Relaxed structures: TiSnSb

Films of TiSnSb were cut with (010) or (100) faces. Each has the bulk's composition, and bare surfaces. The in-plane lattice was held at the bulk's, and all atoms relaxed.

TiSnSb (Fddd), relaxed in r2SCAN:
{"group": "Fddd", "origin": 2, "cell": {"a": 5.481, "b": 9.8, "c": 19.493}, "sites": [["Sb", "16g", 0.125, 0.125, 0.0479], ["Sn", "16f", 0.125, 0.2918, 0.625], ["Ti", "16g", 0.125, 0.125, 0.4986]]}

TiSnSb (Fddd), relaxed in PBEsol:
{"group": "Fddd", "origin": 2, "cell": {"a": 5.434, "b": 9.677, "c": 19.307}, "sites": [["Sb", "16g", 0.125, 0.125, 0.0473], ["Sn", "16f", 0.125, 0.2927, 0.625], ["Ti", "16g", 0.125, 0.125, 0.4987]]}

TiSnSb (Fddd), relaxed in r2SCAN+D3(BJ)-ATM:
{"group": "Fddd", "origin": 2, "cell": {"a": 5.456, "b": 9.745, "c": 19.408}, "sites": [["Sb", "16g", 0.125, 0.125, 0.0479], ["Sn", "16f", 0.125, 0.2921, 0.625], ["Ti", "16g", 0.125, 0.125, 0.4987]]}

The (010) surface of TiSnSb (Fddd), 12.1 Å film, relaxed in r2SCAN:
30
Lattice="10.1255 0.0033 0 -1.4851 5.2758 0 0 0 24.2702" pbc="T T F"
Sn 5.063 0.002 6.713
Sb 7.875 2.263 7.098
Sb 0.765 3.016 7.098
Ti 2.36 0.648 7.332
Ti 6.281 4.631 7.332
Sn 4.32 2.64 8.133
Sn 0 0 8.859
Sb 6.53 0.427 9.684
Ti 1.929 1.937 9.686
Ti 6.712 3.342 9.686
Sb 2.11 4.852 9.684
Sn -0.743 2.638 10.475
Sn 4.32 2.64 11.318
Sb 1.434 0.404 12.135
Ti 7.012 1.974 12.135
Ti 1.628 3.305 12.135
Sb 7.207 4.876 12.135
Sn 5.063 0.002 12.953
Sn -0.743 2.638 13.795
Ti 7.469 0.65 14.584
Sb 2.846 2.237 14.586
Sb 5.794 3.042 14.586
Ti 1.171 4.629 14.584
Sn 0 0 15.411
Sn 5.063 0.002 16.137
Ti 2.351 0.678 16.938
Ti 6.289 4.601 16.938
Sb 7.899 2.177 17.172
Sb 0.741 3.102 17.172
Sn 4.32 2.64 17.557

The (010) surface of TiSnSb (Fddd), 12.1 Å film, relaxed in PBEsol:
30
Lattice="10.0284 0.0002 0 -1.4724 5.2309 0 0 0 24.2702" pbc="T T F"
Sn 5.014 0 6.748
Sb 7.759 2.208 7.193
Sb 0.797 3.023 7.193
Ti 2.334 0.66 7.37
Ti 6.221 4.571 7.37
Sn 4.278 2.616 8.155
Sn 0 0 8.884
Sb 6.479 0.421 9.724
Ti 1.916 1.92 9.715
Ti 6.64 3.311 9.715
Sb 2.077 4.811 9.724
Sn -0.736 2.615 10.483
Sn 4.278 2.616 11.339
Sb 1.43 0.403 12.135
Ti 6.949 1.956 12.135
Ti 1.607 3.275 12.135
Sb 7.126 4.829 12.135
Sn 5.014 0 12.931
Sn -0.736 2.615 13.788
Sb 2.809 2.21 14.546
Sb 5.747 3.021 14.546
Ti 7.392 0.639 14.555
Ti 1.164 4.592 14.555
Sn 0 0 15.386
Sn 5.014 0 16.115
Ti 2.336 0.654 16.9
Ti 6.22 4.577 16.9
Sb 7.771 2.164 17.077
Sb 0.785 3.068 17.077
Sn 4.278 2.616 17.523

The (010) surface of TiSnSb (Fddd), 12.1 Å film, relaxed in r2SCAN+D3(BJ)-ATM:
30
Lattice="10.0796 0.0033 0 -1.4783 5.2518 0 0 0 24.2702" pbc="T T F"
Sn 5.04 0.002 6.716
Sb 7.836 2.252 7.114
Sb 0.766 3.003 7.114
Ti 2.346 0.643 7.345
Ti 6.255 4.612 7.345
Sn 4.301 2.628 8.144
Sn 0 0 8.886
Sb 6.499 0.422 9.699
Ti 1.921 1.931 9.696
Ti 6.68 3.325 9.696
Sb 2.103 4.833 9.699
Sn -0.739 2.626 10.487
Sn 4.301 2.628 11.324
Sb 1.429 0.402 12.135
Ti 6.98 1.965 12.135
Ti 1.621 3.29 12.135
Sb 7.173 4.853 12.135
Sn 5.04 0.002 12.946
Sn -0.739 2.626 13.784
Ti 7.433 0.648 14.574
Sb 2.837 2.225 14.571
Sb 5.765 3.03 14.571
Ti 1.168 4.607 14.574
Sn 0 0 15.384
Sn 5.04 0.002 16.126
Ti 2.337 0.675 16.925
Ti 6.265 4.58 16.925
Sb 7.86 2.166 17.156
Sb 0.741 3.089 17.156
Sn 4.301 2.628 17.555

The (100) surface of TiSnSb (Fddd), 8.2 Å film, relaxed in r2SCAN:
36
Lattice="9.8001 0 0 -4.9001 9.7476 0 0 0 19.7932" pbc="T T F"
Sb 2.127 3.402 6.456
Sn -0.96 4.762 6.476
Sn 5.86 4.986 6.476
Sb 2.773 6.346 6.456
Ti 6.998 2.432 6.889
Ti -2.098 7.316 6.889
Sn 1.599 0.094 7.57
Sb 4.464 1.826 7.618
Sb 0.436 7.922 7.618
Sn 3.301 9.653 7.57
Ti -0.074 2.478 7.834
Ti 4.974 7.27 7.834
Ti 2.361 2.433 9.304
Ti 2.539 7.314 9.304
Sb 7.426 3.429 9.354
Sn 0.807 4.819 9.413
Sn 4.093 4.929 9.413
Sb -2.526 6.318 9.354
Sn 6.543 0.055 10.38
Sb -0.076 1.445 10.44
Sb 4.976 8.303 10.44
Sn -1.643 9.693 10.38
Ti 4.989 2.441 10.489
Ti -0.089 7.307 10.489
Ti 7.424 2.396 11.959
Ti -2.524 7.352 11.959
Sb 2.886 3.048 12.175
Sn 5.751 4.78 12.224
Sn -0.851 4.968 12.224
Sb 2.014 6.7 12.175
Ti 0.352 2.442 12.904
Ti 4.548 7.305 12.904
Sn 8.31 0.112 13.318
Sb 5.223 1.472 13.337
Sb -0.323 8.276 13.337
Sn -3.41 9.636 13.318

The (100) surface of TiSnSb (Fddd), 8.2 Å film, relaxed in PBEsol:
36
Lattice="9.6768 0 0 -4.8384 9.6533 0 0 0 19.7932" pbc="T T F"
Sb 2.141 3.353 6.509
Sn -0.901 4.74 6.516
Sn 5.74 4.914 6.516
Sb 2.698 6.301 6.509
Ti 6.948 2.406 6.846
Ti -2.11 7.247 6.846
Sn 1.58 0.076 7.643
Sn 3.258 9.577 7.643
Sb 4.486 1.714 7.688
Sb 0.353 7.939 7.688
Ti -0.081 2.441 7.846
Ti 4.919 7.212 7.846
Ti 2.342 2.404 9.291
Sb 7.324 3.376 9.334
Sn 0.788 4.788 9.334
Sn 4.05 4.865 9.334
Sb -2.486 6.277 9.334
Ti 2.497 7.25 9.291
Sn 6.469 0.038 10.459
Sb -0.067 1.45 10.459
Ti 4.916 2.423 10.502
Ti -0.077 7.23 10.502
Sb 4.905 8.203 10.459
Sn -1.631 9.615 10.459
Ti 7.338 2.386 11.947
Ti -2.5 7.268 11.947
Sb 2.772 3.113 12.106
Sb 2.066 6.541 12.106
Sn 5.678 4.75 12.15
Sn -0.839 4.903 12.15
Ti 0.31 2.421 12.947
Ti 4.529 7.233 12.947
Sn 8.159 0.087 13.277
Sb 5.117 1.474 13.284
Sb -0.278 8.179 13.284
Sn -3.32 9.566 13.277

The (100) surface of TiSnSb (Fddd), 8.2 Å film, relaxed in r2SCAN+D3(BJ)-ATM:
36
Lattice="9.7452 0 0 -4.8726 9.7034 0 0 0 19.7932" pbc="T T F"
Sb 2.125 3.379 6.465
Sn -0.943 4.745 6.479
Sn 5.816 4.959 6.479
Sb 2.748 6.324 6.465
Ti 6.964 2.417 6.879
Ti -2.091 7.287 6.879
Sn 1.591 0.092 7.587
Sb 4.451 1.786 7.633
Sb 0.421 7.918 7.633
Sn 3.282 9.611 7.587
Ti -0.076 2.464 7.84
Ti 4.948 7.239 7.84
Ti 2.35 2.423 9.304
Sb 7.382 3.411 9.347
Sb -2.509 6.292 9.347
Ti 2.523 7.281 9.304
Sn 0.798 4.803 9.393
Sn 4.075 4.901 9.393
Sn 6.511 0.049 10.4
Sb -0.073 1.44 10.446
Sb 4.946 8.263 10.446
Sn -1.638 9.654 10.4
Ti 4.959 2.429 10.49
Ti -0.086 7.274 10.49
Ti 7.384 2.387 11.953
Ti -2.512 7.316 11.953
Sb 2.857 3.066 12.161
Sn 5.718 4.759 12.206
Sn -0.846 4.944 12.206
Sb 2.015 6.637 12.161
Ti 0.345 2.435 12.914
Ti 4.528 7.268 12.914
Sn 8.252 0.107 13.314
Sb 5.184 1.472 13.329
Sb -0.311 8.231 13.329
Sn -3.379 9.596 13.314
